Relaxed structures: Ba2BiTaO6

A uniaxial stress strained Ba2BiTaO6 along [001]. Positive strain is tensile. The atoms and the rest of the lattice relaxed, so that the only stress is the imposed one.

Ba2BiTaO6 (Fm-3m), -2% uniaxial strain along [001], relaxed in PBE (Quantum ESPRESSO):
{"group": "I4/mmm", "cell": {"a": 6.163, "c": 8.505}, "sites": [["Ba", "4d", 0, 0.5, 0.25], ["Bi", "2a", 0, 0, 0], ["O", "4e", 0, 0, 0.2678], ["O", "8h", 0.2305, 0.2305, 0.5], ["Ta", "2b", 0, 0, 0.5]]}

Ba2BiTaO6 (Fm-3m), -1% uniaxial strain along [001], relaxed in PBE (Quantum ESPRESSO):
{"group": "I4/mmm", "cell": {"a": 6.149, "c": 8.591}, "sites": [["Ba", "4d", 0, 0.5, 0.25], ["Bi", "2a", 0, 0, 0], ["O", "4e", 0, 0, 0.2685], ["O", "8h", 0.2306, 0.2306, 0.5], ["Ta", "2b", 0, 0, 0.5]]}

Ba2BiTaO6 (Fm-3m), +1% uniaxial strain along [001], relaxed in PBE (Quantum ESPRESSO):
{"group": "I4/mmm", "cell": {"a": 6.124, "c": 8.765}, "sites": [["Ba", "4d", 0, 0.5, 0.25], ["Bi", "2a", 0, 0, 0], ["O", "4e", 0, 0, 0.27], ["O", "8h", 0.2309, 0.2309, 0.5], ["Ta", "2b", 0, 0, 0.5]]}

Ba2BiTaO6 (Fm-3m), +2% uniaxial strain along [001], relaxed in PBE (Quantum ESPRESSO):
{"group": "I4/mmm", "cell": {"a": 6.112, "c": 8.852}, "sites": [["Ba", "4d", 0, 0.5, 0.25], ["Bi", "2a", 0, 0, 0], ["O", "4e", 0, 0, 0.2708], ["O", "8h", 0.2311, 0.2311, 0.5], ["Ta", "2b", 0, 0, 0.5]]}

Ba2BiTaO6 (Fm-3m), +2% uniaxial strain along [001], other dimensions held, relaxed in PBE (Quantum ESPRESSO):
{"group": "I4/mmm", "cell": {"a": 6.136, "c": 8.852}, "sites": [["Ba", "4d", 0, 0.5, 0.25], ["Bi", "2a", 0, 0, 0], ["O", "4e", 0, 0, 0.2709], ["O", "8h", 0.2308, 0.2308, 0.5], ["Ta", "2b", 0, 0, 0.5]]}
